Computed properties of BaSrAlNbO6 (F-43m)

BaSrAlNbO6 was modelled from Sr2AlNbO6 (Fm-3m) by replacing 50% of the Sr by Ba in an ordered pattern.

Structure relaxed by r2SCAN in the program VASP. Also run on that structure: the hybrid HSE06 (VASP). Relaxed separately: PBEsol (Quantum ESPRESSO).

Computing times, on virtual CPUs of a shared Intel Xeon server
Method | k-points | One run
r2SCAN (VASP) | 6×6×6 | not given
PBEsol (Quantum ESPRESSO) | 6×6×6 | 2.4 min on 1 CPU
SCAN (GPAW) | 6×6×6 | not given
OFR2 (VASP) | 6×6×6 | not given
HSE06 (VASP) | 3×3×3 | not given
DSH (VASP) | 3×3×3 | not given
HSE06+BSE (VASP) | 5×5×5 | not given
One run is the wall time to compute the 10-atom cell from scratch, at fixed geometry with those k-points, plus any analysis of its bands, orbitals and charges, which differs between methods. One run of DSH (VASP) leaves out the run for its permittivity. The time of a method with +BSE in its name includes its semilocal bands and screening, but not the run whose gap it borrows.

The thermal expansion is from quasi-harmonic theory to first order, for the perfect crystal. Against 74 measured crystals, r2SCAN's mean coefficient was typically 10% off, and one time in ten 30% or more. PBEsol's was no worse, at 9% and 21%. The phonons were computed in supercells, with k-meshes of their own. The learned potential's expansion is only a rough guide: typically 10% off PBEsol's, and at times a third or more.

Property | Method and value
Band gap (eV) | r2SCAN gives 3.46, HSE06 gives 4.49, PBEsol gives 3.06
Formation energy (eV/atom) | r2SCAN gives −3.308, PBEsol gives −3.081
Volume per atom (Å³) | r2SCAN gives 12.26, PBEsol gives 12.17
Mean linear thermal expansion coefficient at 300 K (10⁻⁶/K) | r2SCAN gives 8.10, PBEsol gives 8.47

In r2SCAN the gap is direct; the valence edge is mainly O p; the conduction edge is mainly Nb d. Local-orbital vdW-DF2 in the program SIESTA disagrees on the volume per atom, giving 13.24 Å³. Excitons were added by the Bethe-Salpeter equation (HSE06+BSE, in VASP), on PBEsol bands moved rigidly to the gap of HSE06. In tests, such excitons' binding energies lay up to 35% above those of published calculations. The ions are held still. In a polar crystal their screening weakens the real binding, at times severalfold if it is well under 1 eV. The equation's k-mesh and limited bands can put its refractive index 5% off, or 10% near the absorption edge. HSE06's gap is often 1 to 3 eV too narrow in a wide-gap crystal, and about 1 eV in a thin film, which puts the excitons too low by as much, and an index up to 15% too high. In HSE06+BSE, the lowest direct exciton's binding energy is 0.77 eV and the mean refractive index at 589 nm is 2.23. The binding energy counts from the smallest direct gap, and that exciton is dark or weak.

At 0 K, r2SCAN finds no imaginary vibration at the zone centre.

data_BaSrAlNbO6
_symmetry_space_group_name_H-M 'F-43m'
_symmetry_Int_Tables_number 216
_cell_length_a 7.885
_cell_length_b 7.885
_cell_length_c 7.885
_cell_angle_alpha 90
_cell_angle_beta 90
_cell_angle_gamma 90
loop_
_atom_site_label
_atom_site_fract_x
_atom_site_fract_y
_atom_site_fract_z
O1 0 0 0.2464
Al1 0 0 0
Ba1 0.25 0.25 0.75
Sr1 0.25 0.25 0.25
Nb1 0 0 0.5